Crystal record: Mn2Rh2SbIn3 (Pm)

Mn2Rh2SbIn3 was derived from Mn2Rh2SbBi3 (Pm; itself made from MnBi by substitution) by replacing Bi by In.

PBE: plane-wave DFT, gave the structure
MACE-MPA-0: machine-learned potential, relaxed for itself

Computing times, on virtual CPUs of a shared Intel Xeon (Granite Rapids) server
Method | k-points | One run
PBE | 7×4×3 | 1.9 min on 12 CPUs
MACE-MPA-0 | n/a | under 1 s on 1 CPU
One run is the wall time to compute the 16-atom cell from scratch, at fixed geometry with those k-points, plus any analysis of its bands, orbitals and charges, which differs between methods.

The cell's proportions changed by 50% as it relaxed. The density of states is a broadened average over interpolated bands, and can be 20% or more from the value at the Fermi level itself. The formation energy's elemental references include antiferromagnetic fcc Mn. Bulk Mn2Rh2SbIn3 was computed with one antiparallel order, which can lower its symmetry. At its relaxed geometry under PBE, the parallel order ends about 25 meV per magnetic atom higher, and no other order was tried.

Monoclinic, Pm (No. 6), with a = 5.545 Å, b = 4.460 Å, c = 11.872 Å, β = 92.0°
Mn 1a (0.889, 0, 0.7228), 1b (0.601, 1/2, 0.7664), 1a (0.888, 0, 0.2228), 1b (0.601, 1/2, 0.2664)
Rh 1a (0.094, 0, 0.9807), 1b (0.420, 1/2, 0.0254), 1a (0.095, 0, 0.4807), 1b (0.420, 1/2, 0.5254)
Sb 1a (0.377, 0, 0.6643), 1a (0.377, 0, 0.1643)
In 1b (0.905, 1/2, 0.5788), 1a (0.611, 0, 0.9215), 1b (0.103, 1/2, 0.8403), 1b (0.905, 1/2, 0.0787), 1a (0.611, 0, 0.4215), 1b (0.103, 1/2, 0.3402)

Formation energy (eV/atom): PBE gives −0.060, MACE-MPA-0 gives −0.118
Volume per atom (Å³): PBE gives 18.34, MACE-MPA-0 gives 18.45
Bulk modulus (GPa): MACE-MPA-0 gives 85
Density of states within 0.4 eV of E_F (states/eV per atom): PBE gives 0.69

It has no band gap in PBE, and the states at the Fermi level are mainly Mn d and Rh d.

At 0 K, MACE-MPA-0 finds no imaginary vibration in a supercell of 64 atoms.